Relaxed structures: BaRh3Ge2

In BaRh3Ge2, one Ge atom in 12 was replaced by Al or As. All runs used one cell of 36 atoms, in which the atoms and the lattice relaxed.

Al substituting for Ge in BaRh3Ge2 (P6/mmm), 1 in 12, relaxed in r2SCAN:
{"group": "R32", "cell": {"a": 10.174, "c": 22.046}, "sites": [["Al", "3b", 0, 0, 0.5], ["Ba", "9d", 0, 0.6659, 0], ["Ba", "9e", 0, 0.6635, 0.5], ["Ge", "3a", 0, 0, 0], ["Ge", "6c", 0, 0, 0.1674], ["Ge", "6c", 0, 0, 0.3317], ["Ge", "9d", 0, 0.3301, 0], ["Ge", "9e", 0, 0.3243, 0.5], ["Rh", "18f", 0.0001, 0.1684, 0.2496], ["Rh", "18f", 0.0006, 0.1661, 0.5857], ["Rh", "18f", 0.0007, 0.1668, 0.0844]]}

Al substituting for Ge in BaRh3Ge2 (P6/mmm), 1 in 12, relaxed in PBEsol:
{"group": "R32", "cell": {"a": 10.034, "c": 22.113}, "sites": [["Al", "3b", 0, 0, 0.5], ["Ba", "9d", 0, 0.6659, 0], ["Ba", "9e", 0, 0.6638, 0.5], ["Ge", "3a", 0, 0, 0], ["Ge", "6c", 0, 0, 0.1673], ["Ge", "6c", 0, 0, 0.3319], ["Ge", "9d", 0, 0.3303, 0], ["Ge", "9e", 0, 0.3252, 0.5], ["Rh", "18f", 0, 0.1681, 0.7504], ["Rh", "18f", 0.0005, 0.1667, 0.0842], ["Rh", "18f", 0.0006, 0.1663, 0.5856]]}

Al substituting for Ge in BaRh3Ge2 (P6/mmm), 1 in 12, relaxed in HSE06:
{"group": "R32", "cell": {"a": 10.162, "c": 21.857}, "sites": [["Al", "3b", 0, 0, 0.5], ["Ba", "9d", 0, 0.6656, 0], ["Ba", "9e", 0, 0.664, 0.5], ["Ge", "3a", 0, 0, 0], ["Ge", "6c", 0, 0, 0.1676], ["Ge", "6c", 0, 0, 0.332], ["Ge", "9d", 0, 0.3296, 0], ["Ge", "9e", 0, 0.3253, 0.5], ["Rh", "18f", 0.0001, 0.1683, 0.7503], ["Rh", "18f", 0.0005, 0.1666, 0.0845], ["Rh", "18f", 0.0007, 0.1667, 0.5857]]}

Al substituting for Ge in BaRh3Ge2 (P6/mmm), 1 in 12, relaxed in HSEsol:
{"group": "R32", "cell": {"a": 10.055, "c": 21.722}, "sites": [["Al", "3b", 0, 0, 0.5], ["Ba", "9d", 0, 0.6656, 0], ["Ba", "9e", 0, 0.664, 0.5], ["Ge", "3a", 0, 0, 0], ["Ge", "6c", 0, 0, 0.1676], ["Ge", "6c", 0, 0, 0.3319], ["Ge", "9d", 0, 0.3295, 0], ["Ge", "9e", 0, 0.325, 0.5], ["Rh", "18f", 0.0001, 0.1683, 0.7503], ["Rh", "18f", 0.0005, 0.1665, 0.0845], ["Rh", "18f", 0.0007, 0.1667, 0.5859]]}

As substituting for Ge in BaRh3Ge2 (P6/mmm), 1 in 12, relaxed in r2SCAN:
{"group": "R32", "cell": {"a": 10.169, "c": 22.066}, "sites": [["As", "3b", 0, 0, 0.5], ["Ba", "9d", 0, 0.6674, 0], ["Ba", "9e", 0, 0.6681, 0.5], ["Ge", "3a", 0, 0, 0], ["Ge", "6c", 0, 0, 0.1662], ["Ge", "6c", 0, 0, 0.3339], ["Ge", "9d", 0, 0.3352, 0], ["Ge", "9e", 0, 0.3383, 0.5], ["Rh", "18f", 0.0002, 0.1661, 0.2501], ["Rh", "18f", 0.0003, 0.167, 0.9172], ["Rh", "18f", 0.0005, 0.1674, 0.4178]]}

As substituting for Ge in BaRh3Ge2 (P6/mmm), 1 in 12, relaxed in PBEsol:
{"group": "R32", "cell": {"a": 10.039, "c": 22.09}, "sites": [["As", "3b", 0, 0, 0.5], ["Ba", "9d", 0, 0.6674, 0], ["Ba", "9e", 0, 0.668, 0.5], ["Ge", "3a", 0, 0, 0], ["Ge", "6c", 0, 0, 0.1662], ["Ge", "6c", 0, 0, 0.3339], ["Ge", "9d", 0, 0.3353, 0], ["Ge", "9e", 0, 0.3382, 0.5], ["Rh", "18f", 0.0002, 0.167, 0.9172], ["Rh", "18f", 0.0003, 0.1662, 0.2501], ["Rh", "18f", 0.0005, 0.1672, 0.4179]]}

As substituting for Ge in BaRh3Ge2 (P6/mmm), 1 in 12, relaxed in HSE06:
{"group": "R32", "cell": {"a": 10.144, "c": 21.921}, "sites": [["As", "3b", 0, 0, 0.5], ["Ba", "9d", 0, 0.6677, 0], ["Ba", "9e", 0, 0.668, 0.5], ["Ge", "3a", 0, 0, 0], ["Ge", "6c", 0, 0, 0.166], ["Ge", "6c", 0, 0, 0.3339], ["Ge", "9d", 0, 0.3359, 0], ["Ge", "9e", 0, 0.3384, 0.5], ["Rh", "18f", 0.0002, 0.1671, 0.9173], ["Rh", "18f", 0.0003, 0.1661, 0.25], ["Rh", "18f", 0.0006, 0.167, 0.4181]]}

As substituting for Ge in BaRh3Ge2 (P6/mmm), 1 in 12, relaxed in HSEsol:
{"group": "R32", "cell": {"a": 10.04, "c": 21.775}, "sites": [["As", "3b", 0, 0, 0.5], ["Ba", "9d", 0, 0.6677, 0], ["Ba", "9e", 0, 0.668, 0.5], ["Ge", "3a", 0, 0, 0], ["Ge", "6c", 0, 0, 0.166], ["Ge", "6c", 0, 0, 0.3339], ["Ge", "9d", 0, 0.3359, 0], ["Ge", "9e", 0, 0.3382, 0.5], ["Rh", "18f", 0.0002, 0.1671, 0.9173], ["Rh", "18f", 0.0004, 0.1662, 0.25], ["Rh", "18f", 0.0006, 0.167, 0.4181]]}
